Relaxed structures: Ti

One point defect at a time was put into pure Ti: Ti vacancy; N interstitial; H interstitial. The perfect cell has 27 atoms. Its lattice was held, and the atoms relaxed.

A neutral Ti vacancy in Ti (Fm-3m), 27-atom cell, relaxed in PBEsol (VASP):
{"group": "Fm-3m", "cell": {"a": 12.161}, "sites": [["Ti", "24e", 0, 0, 0.3343], ["Ti", "32f", 0.1666, 0.1666, 0.3334], ["Ti", "48h", 0, 0.1693, 0.1693]]}

A neutral N interstitial in Ti (Fm-3m), 27-atom cell, relaxed in PBEsol (VASP):
{"group": "Fm-3m", "cell": {"a": 12.161}, "sites": [["N", "4b", 0, 0, 0.5], ["Ti", "4a", 0, 0, 0], ["Ti", "24e", 0, 0, 0.3313], ["Ti", "32f", 0.1688, 0.1688, 0.3312], ["Ti", "48h", 0, 0.1664, 0.1664]]}

A neutral H interstitial in Ti (Fm-3m), 27-atom cell, relaxed in PBEsol (VASP):
{"group": "Fm-3m", "cell": {"a": 12.161}, "sites": [["H", "4b", 0, 0, 0.5], ["Ti", "4a", 0, 0, 0], ["Ti", "24e", 0, 0, 0.3305], ["Ti", "32f", 0.1669, 0.1669, 0.3331], ["Ti", "48h", 0, 0.1663, 0.1663]]}
